Trigonal TlFeH6 from first principles

This crystal was modelled from TlFeF6 (R-3) by replacing F by H.

We optimised the atoms and lattice with plane-wave r2SCAN in VASP, keeping the symmetry. We then ran the hybrid HSE06 (VASP) on the result. For comparison we relaxed it with PBEsol (VASP).

Computing times, on virtual CPUs of a shared AMD EPYC server
Method | k-points | One run
r2SCAN (VASP) | 8×8×8 | not given
r2SCAN (GPAW) | 8×8×8 | 3.6 min on 8 CPUs
PBEsol (VASP) | 8×8×8 | not given
SCAN (VASP) | 8×8×8 | not given
MS0 (VASP) | 8×8×8 | not given
HSE06 (VASP) | 5×5×5 | not given
RPA@PBEsol (VASP) | n/a | not given
PBEsol+DMFT (w2dynamics) | 10×10×10 | not given
One run is the wall time to compute the 8-atom cell from scratch, at fixed geometry with those k-points, plus any analysis of its bands, orbitals and charges, which differs between methods. The RPA's time for a cell covers about twenty starts of its program, on the primitive cell and several k-meshes, which count as one run. DMFT's k-points and times are for primitive cells, which can have fewer atoms, and one run covers its bands and all the iterations of its loop.

A machine-learned potential finds that this structure, once disturbed, distorts and gains at least 276 meV per atom. r2SCAN tends to overstate a metal's moments. The density of states is a broadened average over interpolated bands, and can be 20% or more from the value at the Fermi level itself. Bulk TlFeH6 was computed with parallel spins. At its relaxed geometry under PBEsol, one antiparallel start ends about 30 meV per magnetic atom lower, so the moment, gap and stability given are not the ground state's. That test may not hold for r2SCAN, which finds much larger moments.

Method | Formation energy (eV/atom) | Spin moment per atom (μB) | Volume per atom (Å³) | Density of states at E_F (states/eV per atom)
r2SCAN | 0.498 | 0.26 | 9.58 | 0.42
HSE06 | n/a | 0.32 | n/a | n/a
PBEsol | 0.440 | 0.19 | 8.30 | 0.47

It has no band gap in r2SCAN, and the states at the Fermi level are mainly Fe d. LDA in the program GPAW disagrees on the density of states at E_F, giving 0.85 states/eV per atom. Dynamical mean-field theory (PBEsol+DMFT in w2dynamics; U = 7.2 eV and J = 0.82 eV on Fe d) describes the paramagnet at 600 K. Such results depend on U and J. The paramagnet is a bad metal, in which d electrons of Fe scatter too strongly to form quasiparticles, so it has no mass enhancement. It has unscreened d moments of up to 2.3 μB.

In r2SCAN it is unstable against its elements. The RPA's numerical error is about 5 meV per atom in a crystal with a clear gap and 15 in one without (40 in a magnetic metal), or at times three times that, so it doesn't resolve smaller differences. Its formation energies count from magnetic elements whose own energies can be 0.1 to 0.2 eV per atom off. In RPA@PBEsol (VASP), at the r2SCAN geometry and so with some strain energy, this crystal's formation energy from the elements is 0.583 eV/atom.

The crystal is trigonal (R-3). Its primitive cell in extended XYZ format, in Å:
8
Lattice="2.3461 1.3545 4.0187 -2.3461 1.3545 4.0187 0 -2.7091 4.0187" pbc="T T T"
H -0.686 -1.156 5.149
H 0.686 1.156 6.907
H -0.658 1.172 5.149
H 0.658 -1.172 6.907
H 1.344 -0.016 5.149
H -1.344 0.016 6.907
Fe 0 0 6.028
Tl 0 0 0